Relaxed structures: Zn5S3SeTe

One point defect at a time was put into Zn5S3SeTe: Se-on-S antisite (site 2 of 3); Zn vacancy (site 2 of 5). The perfect cell has 30 atoms. Its lattice was held, and the atoms relaxed.

A neutral Se-on-S antisite (site 2 of 3) in Zn5S3SeTe (Imm2), 30-atom cell, relaxed in r2SCAN (VASP):
30
Lattice="3.9672 3.9684 0 7.9344 -3.9684 0 -1.9836 -1.9842 -13.8627" pbc="T T T"
S 5.938 -3.956 -12.714
S 1.984 0 -12.695
S 5.964 -0.012 -12.714
Zn 1.976 -1.997 -11.429
Zn 5.951 -1.984 -11.422
Zn 9.926 -1.971 -11.429
Te 0 -1.984 -9.779
Te 3.963 -1.983 -9.781
Te 7.938 -1.985 -9.781
Zn 7.933 -3.968 -8.137
Zn 3.969 0 -8.137
Zn 7.934 0 -8.139
Se 5.951 -3.973 -6.715
Se 1.984 0 -6.717
Se 5.951 0.005 -6.715
Zn 1.994 -1.976 -5.289
Zn 5.951 -1.984 -5.301
Zn 9.907 -1.992 -5.289
S 3.98 -1.995 -4.016
S 7.922 -1.974 -4.016
S 3.967 1.984 -4.031
Zn 7.867 -3.969 -2.763
Zn 4.034 0 -2.763
Zn 7.934 0 -2.719
Se 1.984 0 -1.433
S 5.968 -0.015 -1.434
S 9.901 0.015 -1.434
Zn 5.951 -1.984 -0.154
Zn 9.917 -1.919 -0.099
Zn 5.951 1.919 -0.099

A neutral Se-on-S antisite (site 2 of 3) in Zn5S3SeTe (Imm2), 30-atom cell, relaxed in PBEsol (VASP):
30
Lattice="3.9426 3.9431 0 7.8853 -3.9431 0 -1.9713 -1.9715 -13.7988" pbc="T T T"
S 5.902 -3.93 -12.653
S 5.926 -0.013 -12.653
S 1.971 0 -12.637
Zn 1.964 -1.983 -11.384
Zn 5.914 -1.972 -11.369
Zn 9.864 -1.961 -11.384
Te 0 -1.972 -9.737
Te 3.937 -1.97 -9.736
Te 7.891 -1.973 -9.736
Zn 0.002 -0.002 -8.1
Zn 3.941 0.002 -8.1
Zn 7.885 0 -8.101
Se 5.915 -3.949 -6.685
Se 1.971 0 -6.684
Se 5.913 0.006 -6.685
Zn 1.98 -1.965 -5.261
Zn 5.914 -1.972 -5.275
Zn 9.848 -1.978 -5.261
S 3.954 -1.984 -3.997
S 7.873 -1.96 -3.997
S 3.943 1.972 -4.011
Zn 7.818 -3.942 -2.754
Zn 4.009 -0.001 -2.754
Zn 7.885 0 -2.705
Se 1.971 0 -1.425
S 5.93 -0.016 -1.426
S 9.841 0.016 -1.426
Zn 5.914 -1.972 -0.149
Zn 9.856 -1.904 -0.098
Zn 5.914 1.904 -0.098

A neutral Zn vacancy (site 2 of 5) in Zn5S3SeTe (Imm2), 30-atom cell, relaxed in r2SCAN (VASP):
29
Lattice="3.9672 3.9684 0 7.9344 -3.9684 0 -1.9836 -1.9842 -13.8627" pbc="T T T"
S 1.922 -0.011 -12.805
S 6.012 0.011 -12.805
S 5.951 -3.968 -12.666
Zn 1.984 -1.984 -11.535
Zn 5.89 -1.916 -11.461
Zn 2.044 1.916 -11.461
Te 7.934 -1.984 -9.784
Te 3.912 -1.419 -9.798
Te 4.022 1.419 -9.798
Zn 8.008 -3.804 -7.84
Zn 7.86 -0.164 -7.84
Se 2.138 -0.021 -6.766
Se 5.796 0.021 -6.766
Se 5.951 -3.968 -6.642
Zn 1.984 -1.984 -5.346
Zn 5.946 -1.871 -5.274
Zn 1.989 1.871 -5.274
S 3.962 -1.967 -4
S 7.934 -1.984 -3.995
S 3.972 1.967 -4
Zn -0.008 -0.022 -2.755
Zn 7.942 0.022 -2.755
Zn 3.967 0 -2.714
S 9.918 0 -1.46
S 1.961 -0.001 -1.441
S 5.973 0.001 -1.441
Zn 6.01 -1.995 -0.203
Zn 9.858 -1.974 -0.203
Zn 5.951 1.984 -0.182

A neutral Zn vacancy (site 2 of 5) in Zn5S3SeTe (Imm2), 30-atom cell, relaxed in PBEsol (VASP):
29
Lattice="3.9426 3.9431 0 7.8853 -3.9431 0 -1.9713 -1.9715 -13.7988" pbc="T T T"
S 1.921 -0.013 -12.723
S 5.964 0.013 -12.723
S 5.914 -3.943 -12.595
Zn 1.971 -1.972 -11.444
Zn 5.842 -1.906 -11.385
Zn 2.044 1.906 -11.385
Te 7.885 -1.972 -9.739
Te 3.886 -1.427 -9.702
Te 4 1.427 -9.702
Zn 7.965 -3.836 -7.848
Zn 7.806 -0.107 -7.848
Se 2.157 -0.029 -6.773
Se 5.728 0.029 -6.773
Se 5.914 -3.943 -6.629
Zn 1.971 -1.972 -5.331
Zn 5.918 -1.852 -5.273
Zn 1.967 1.852 -5.273
S 3.941 -1.958 -3.998
S 7.885 -1.972 -3.989
S 3.945 1.958 -3.998
Zn -0.011 -0.019 -2.743
Zn 3.943 0 -2.714
Zn 7.896 0.019 -2.743
S 1.951 0.001 -1.435
S 5.934 -0.001 -1.435
S 9.857 0 -1.445
Zn 5.966 -1.981 -0.181
Zn 9.804 -1.962 -0.181
Zn 5.914 1.972 -0.175
